Relaxed structures: Sr2NiTeO6

In Sr2NiTeO6, every Te atom was replaced by S or Se. Each began in the structure of Sr2NiTeO6, and the atoms and the lattice relaxed within its symmetry.

Sr2NiSO6 (I4/m), spin-polarized, relaxed in PBEsol (VASP):
{"group": "I4/m", "cell": {"a": 5.267, "c": 7.648}, "sites": [["Ni", "2a", 0, 0, 0], ["O", "4e", 0, 0, 0.2758], ["O", "8h", 0.1987, 0.7465, 0.5], ["S", "2b", 0, 0, 0.5], ["Sr", "4d", 0, 0.5, 0.25]]}

Sr2NiSeO6 (I4/m), spin-polarized, not the ground state, relaxed in PBEsol (VASP):
{"group": "I4/m", "cell": {"a": 5.375, "c": 7.904}, "sites": [["Ni", "2a", 0, 0, 0], ["O", "4e", 0, 0, 0.2655], ["O", "8h", 0.2001, 0.2783, 0.5], ["Se", "2b", 0, 0, 0.5], ["Sr", "4d", 0, 0.5, 0.25]]}

Sr2NiSeO6 (I4/m), held on the lattice of Sr2NiTeO6, spin-polarized, relaxed in r2SCAN (VASP):
{"group": "I4/m", "cell": {"a": 5.552, "c": 8.026}, "sites": [["Ni", "2a", 0, 0, 0], ["O", "4e", 0, 0, 0.2701], ["O", "8h", 0.1983, 0.2663, 0.5], ["Se", "2b", 0, 0, 0.5], ["Sr", "4d", 0, 0.5, 0.25]]}

Sr2NiSeO6 (I4/m), held on the lattice of Sr2NiTeO6, spin-polarized, relaxed in PBEsol (VASP):
{"group": "I4/m", "cell": {"a": 5.514, "c": 8.071}, "sites": [["Ni", "2a", 0, 0, 0], ["O", "4e", 0, 0, 0.2681], ["O", "8h", 0.1975, 0.2772, 0.5], ["Se", "2b", 0, 0, 0.5], ["Sr", "4d", 0, 0.5, 0.25]]}
